Relaxed structures: LiAlO2

Films of LiAlO2 with (11-20) faces were cut to different thicknesses. Each has the bulk's composition, and bare surfaces. Indices refer to the conventional cell of the ordered crystal (R-3m). On the cubic axes of the simpler crystal in which Li and Al aren't told apart, (11-20) is of the type {110}. The in-plane lattice was held at the bulk's, and all atoms relaxed.

The (11-20) surface of LiAlO2 (R-3m), 5.6 Å film, relaxed in PBE (VASP):
16
Lattice="5.0463 0.0036 0 -1.5838 4.628 0 0 0 17.2048" pbc="T T F"
O 1.123 1.052 6.454
O 2.339 3.58 6.454
Li -0.792 2.314 6.59
Al 2.523 0.002 6.756
Al 1.731 2.316 7.657
Li 0 0 7.779
O 3.256 1.217 7.896
O 0.207 3.414 7.896
O 0.999 1.1 9.309
O 2.464 3.531 9.309
Li -0.792 2.314 9.426
Al 2.523 0.002 9.548
Al 1.731 2.316 10.449
Li 0 0 10.614
O 3.131 1.266 10.751
O 0.331 3.366 10.751

The (11-20) surface of LiAlO2 (R-3m), 7.0 Å film, relaxed in PBE (VASP):
20
Lattice="5.0463 0.0036 0 -1.5838 4.628 0 0 0 18.6064" pbc="T T F"
O 1.133 1.081 6.471
O 2.33 3.55 6.471
Li -0.792 2.314 6.574
Al 2.523 0.002 6.683
Li 0 0 7.778
Al 1.731 2.316 7.794
O 3.29 1.167 7.888
O 0.172 3.464 7.888
Al 2.523 0.002 9.303
O 1.079 1.194 9.303
Li -0.792 2.314 9.303
O 2.383 3.438 9.303
O 3.29 1.167 10.719
O 0.172 3.464 10.719
Li 0 0 10.829
Al 1.731 2.316 10.813
Al 2.523 0.002 11.924
Li -0.792 2.314 12.032
O 1.133 1.081 12.135
O 2.33 3.55 12.135

The (11-20) surface of LiAlO2 (R-3m), 8.4 Å film, relaxed in PBE (VASP):
24
Lattice="5.0463 0.0036 0 -1.5838 4.628 0 0 0 20.0081" pbc="T T F"
O 1.133 1.075 6.457
O 2.33 3.556 6.457
Li -0.792 2.314 6.577
Al 2.523 0.002 6.702
Al 1.731 2.316 7.747
Li 0 0 7.751
O 3.282 1.173 7.893
O 0.181 3.459 7.893
O 1.043 1.192 9.276
Li -0.792 2.314 9.334
O 2.419 3.44 9.276
Al 2.523 0.002 9.376
Al 1.731 2.316 10.632
Li 0 0 10.674
O 3.211 1.126 10.732
O 0.251 3.506 10.732
O 0.973 1.145 12.115
O 2.49 3.487 12.115
Al 2.523 0.002 12.261
Li -0.792 2.314 12.257
Al 1.731 2.316 13.306
Li 0 0 13.431
O 3.122 1.242 13.551
O 0.341 3.389 13.551

The (11-20) surface of LiAlO2 (R-3m), 9.8 Å film, relaxed in PBEsol (Quantum ESPRESSO):
28
Lattice="5.0021 -0.0001 0 -1.5733 4.5974 0 0 0 21.4097" pbc="T T F"
O 1.114 1.073 6.488
O 2.315 3.524 6.488
Li -0.787 2.299 6.596
Al 2.501 0 6.708
Li 0 0 7.785
Al 1.714 2.299 7.789
O 3.26 1.157 7.906
O 0.169 3.441 7.906
Al 2.501 0 9.34
O 1.038 1.191 9.293
Li -0.787 2.299 9.318
O 2.391 3.406 9.293
Li 0 0 10.705
O 3.225 1.104 10.705
Al 1.714 2.299 10.705
O 0.204 3.493 10.705
Al 2.501 0 12.069
O 1.038 1.191 12.117
Li -0.787 2.299 12.092
O 2.391 3.406 12.117
O 3.26 1.157 13.503
O 0.169 3.441 13.503
Li 0 0 13.625
Al 1.714 2.299 13.621
Al 2.501 0 14.701
Li -0.787 2.299 14.814
O 1.114 1.073 14.921
O 2.315 3.524 14.921

The (11-20) surface of LiAlO2 (R-3m), 9.8 Å film, relaxed in PBE (VASP):
28
Lattice="5.0463 0.0036 0 -1.5838 4.628 0 0 0 21.4097" pbc="T T F"
O 1.132 1.079 6.455
O 2.331 3.553 6.455
Li -0.792 2.314 6.565
Al 2.523 0.002 6.683
Li 0 0 7.748
Al 1.731 2.316 7.762
O 3.285 1.169 7.88
O 0.177 3.463 7.88
Al 2.523 0.002 9.333
O 1.055 1.2 9.282
Li -0.792 2.314 9.304
O 2.407 3.431 9.282
Li 0 0 10.705
O 3.25 1.113 10.705
Al 1.731 2.316 10.705
O 0.212 3.519 10.705
Al 2.523 0.002 12.077
O 1.055 1.2 12.127
Li -0.792 2.314 12.105
O 2.407 3.431 12.127
O 3.285 1.169 13.53
O 0.177 3.463 13.53
Al 1.731 2.316 13.648
Li 0 0 13.662
Al 2.523 0.002 14.727
Li -0.792 2.314 14.844
O 1.132 1.079 14.954
O 2.331 3.553 14.954
